Relaxed structures: AgCu2Sn

Films of AgCu2Sn were cut with (010) or (100) faces. Each has the bulk's composition, and bare surfaces. Indices refer to the conventional cell of the ordered crystal (P21/m). The in-plane lattice was held at the bulk's, and all atoms relaxed.

The (010) surface of AgCu2Sn (P21/m), 9.0 Å film, relaxed in PBE (GPAW):
16
Lattice="5.8064 0.0046 0 -0.1487 4.9926 0 0 0 19.7347" pbc="T T F"
Sn 1.223 3.259 6.34
Ag 2.911 0.849 6.372
Cu 0.092 0.678 6.635
Cu 4.288 3.531 6.612
Sn 4.443 1.721 8.643
Cu 1.374 1.608 8.76
Ag 2.692 4.109 8.753
Cu -0.082 4.225 8.81
Cu 5.74 0.772 10.924
Ag 2.966 0.888 10.981
Cu 4.284 3.389 10.974
Sn 1.215 3.276 11.091
Cu 1.37 1.466 13.123
Cu 5.566 4.319 13.1
Sn 4.434 1.738 13.394
Ag 2.746 4.148 13.362

The (100) surface of AgCu2Sn (P21/m), 10.0 Å film, relaxed in PBE (GPAW):
16
Lattice="4.4928 0 0 0 5.8064 0 0 0 21.4859" pbc="T T F"
Sn 1.123 1.162 6.538
Cu 1.123 4.313 7.012
Ag 3.37 2.783 7.235
Cu 3.37 5.683 7.536
Cu 1.123 5.7 9.095
Ag 1.123 2.647 9.151
Cu 3.37 1.196 9.833
Sn 3.37 4.269 9.869
Sn 1.123 1.08 11.617
Cu 1.123 4.152 11.653
Ag 3.37 2.701 12.334
Cu 3.37 5.454 12.39
Cu 1.123 5.472 13.95
Ag 1.123 2.565 14.251
Cu 3.37 1.035 14.474
Sn 3.37 4.187 14.948
